Relaxed structures: Zr2PdZn2

Films of Zr2PdZn2 were cut with (100) or (101) faces. Each has the bulk's composition, and bare surfaces. Indices refer to the conventional cell of the ordered crystal (P4/mbm). The in-plane lattice was held at the bulk's, and all atoms relaxed.

The (100) surface of Zr2PdZn2 (P4/mbm), 10.0 Å film, relaxed in PBEsol:
15
Lattice="6.6795 0 0 0 3.8671 0 0 0 21.9685" pbc="T T F"
Zn 1.045 1.934 6.557
Zr 5.043 0 6.811
Pd 3.437 1.934 7.763
Zn 5.99 1.934 8.49
Zr 1.297 0 8.554
Zr 4.647 0 9.902
Zn 2.462 1.934 10.118
Pd 0 1.934 10.984
Zn 4.218 1.934 11.851
Zr 2.033 0 12.067
Zr 5.382 0 13.415
Zn 0.69 1.934 13.478
Pd 3.243 1.934 14.205
Zr 1.637 0 15.157
Zn 5.634 1.934 15.412

The (100) surface of Zr2PdZn2 (P4/mbm), 10.0 Å film, relaxed in r2SCAN:
15
Lattice="6.7355 0 0 0 3.8987 0 0 0 21.9685" pbc="T T F"
Zn 1.051 1.949 6.526
Zr 5.08 0 6.78
Pd 3.465 1.949 7.732
Zr 1.308 0 8.526
Zn 6.035 1.949 8.471
Zr 4.694 0 9.908
Zn 2.489 1.949 10.103
Pd 0 1.949 10.984
Zn 4.246 1.949 11.865
Zr 2.042 0 12.06
Zr 5.427 0 13.443
Zn 0.701 1.949 13.498
Pd 3.271 1.949 14.237
Zr 1.655 0 15.189
Zn 5.684 1.949 15.442

The (101) surface of Zr2PdZn2 (P4/mbm), 10.0 Å film, relaxed in PBEsol:
30
Lattice="6.6795 0 0 0 7.7182 0 0 0 22.5136" pbc="T T F"
Zn 1.046 1.266 6.57
Zr 4.653 4.984 6.856
Zn 5.866 2.645 7.4
Pd 3.398 1.71 7.582
Zr 2.294 6.808 7.762
Zn 2.281 4.072 7.93
Zr 5.498 7.691 8.221
Pd 6.609 4.838 8.743
Zr 1.141 1.898 9.29
Zn 4.135 5.57 9.338
Zr 4.48 2.878 9.782
Zn 0.838 6.94 10.034
Pd 3.331 0.06 10.325
Zn 5.797 0.773 10.88
Zr 2.068 4.715 10.879
Zn 2.458 2.085 11.633
Zr 5.408 5.861 11.634
Pd 6.671 2.798 12.189
Zn 4.178 3.637 12.48
Zr 1.14 7.699 12.731
Zr 4.481 0.961 13.223
Zn 0.796 5.006 13.176
Pd 3.27 5.738 13.771
Zr 2.158 2.886 14.293
Zn 5.621 6.505 14.583
Zr 5.634 3.769 14.752
Pd 0.058 1.148 14.932
Zn 2.526 0.213 15.114
Zr 1.313 5.592 15.657
Zn 4.386 1.593 15.944
